Relaxed structures: ZrMo3Se3Te5

Biaxial strain was applied to ZrMo3Se3Te5 in the (001) plane. Positive strain is tensile. Indices refer to the conventional cell of the ordered crystal (Pm). The atoms and the rest of the lattice relaxed, so that the only stress is the imposed one.

ZrMo3Se3Te5 (Pm), +0.75% biaxial strain in the (001) plane, relaxed in PBE+D3(BJ) (VASP):
{"group": "Pm", "cell": {"a": 6.438, "b": 3.387, "c": 12.91, "beta": 96.03}, "sites": [["Mo", "1a", 0.2129, 0, 0.996], ["Mo", "1a", 0.6623, 0, 0.4953], ["Mo", "1b", 0.8382, 0.5, 0.9851], ["Se", "1a", 0.9147, 0, 0.8502], ["Se", "1b", 0.4318, 0.5, 0.8978], ["Se", "1b", 0.538, 0.5, 0.3557], ["Te", "1a", 0.4475, 0, 0.6693], ["Te", "1a", 0.6154, 0, 0.109], ["Te", "1a", 0.9999, 0, 0.37], ["Te", "1b", 0.134, 0.5, 0.1488], ["Te", "1b", 0.9212, 0.5, 0.6211], ["Zr", "1b", 0.2839, 0.5, 0.5019]]}

ZrMo3Se3Te5 (Pm), +1.5% biaxial strain in the (001) plane, relaxed in PBE+D3(BJ) (VASP):
{"group": "Pm", "cell": {"a": 6.486, "b": 3.412, "c": 12.794, "beta": 95.68}, "sites": [["Mo", "1a", 0.2137, 0, 0.9962], ["Mo", "1a", 0.6604, 0, 0.4946], ["Mo", "1b", 0.8398, 0.5, 0.9852], ["Se", "1a", 0.9174, 0, 0.8499], ["Se", "1b", 0.4339, 0.5, 0.8982], ["Se", "1b", 0.5392, 0.5, 0.3545], ["Te", "1a", 0.0008, 0, 0.3721], ["Te", "1a", 0.4449, 0, 0.6697], ["Te", "1a", 0.615, 0, 0.109], ["Te", "1b", 0.1323, 0.5, 0.1495], ["Te", "1b", 0.9179, 0.5, 0.6189], ["Zr", "1b", 0.2847, 0.5, 0.5022]]}

ZrMo3Se3Te5 (Pm), +2.25% biaxial strain in the (001) plane, relaxed in PBE+D3(BJ) (VASP):
{"group": "Pm", "cell": {"a": 6.534, "b": 3.438, "c": 12.707, "beta": 95.44}, "sites": [["Mo", "1a", 0.2144, 0, 0.9962], ["Mo", "1a", 0.659, 0, 0.4942], ["Mo", "1b", 0.8411, 0.5, 0.9854], ["Se", "1a", 0.9194, 0, 0.8498], ["Se", "1b", 0.4353, 0.5, 0.8986], ["Se", "1b", 0.54, 0.5, 0.3539], ["Te", "1a", 0.0012, 0, 0.3736], ["Te", "1a", 0.4427, 0, 0.6698], ["Te", "1a", 0.615, 0, 0.1088], ["Te", "1b", 0.1314, 0.5, 0.1499], ["Te", "1b", 0.9155, 0.5, 0.6174], ["Zr", "1b", 0.2851, 0.5, 0.5023]]}

ZrMo3Se3Te5 (Pm), +2.25% biaxial strain in the (001) plane, other dimensions held, relaxed in PBE+D3(BJ) (VASP):
{"group": "Pm", "cell": {"a": 6.535, "b": 3.438, "c": 13.048, "beta": 96.56}, "sites": [["Mo", "1a", 0.2122, 0, 0.9959], ["Mo", "1a", 0.6626, 0, 0.4956], ["Mo", "1b", 0.8384, 0.5, 0.985], ["Se", "1a", 0.9123, 0, 0.8525], ["Se", "1b", 0.428, 0.5, 0.8993], ["Se", "1b", 0.5386, 0.5, 0.3586], ["Te", "1a", 0.4496, 0, 0.6664], ["Te", "1a", 0.617, 0, 0.1063], ["Te", "1a", 0.9991, 0, 0.3739], ["Te", "1b", 0.1347, 0.5, 0.1465], ["Te", "1b", 0.9222, 0.5, 0.6181], ["Zr", "1b", 0.2853, 0.5, 0.5019]]}
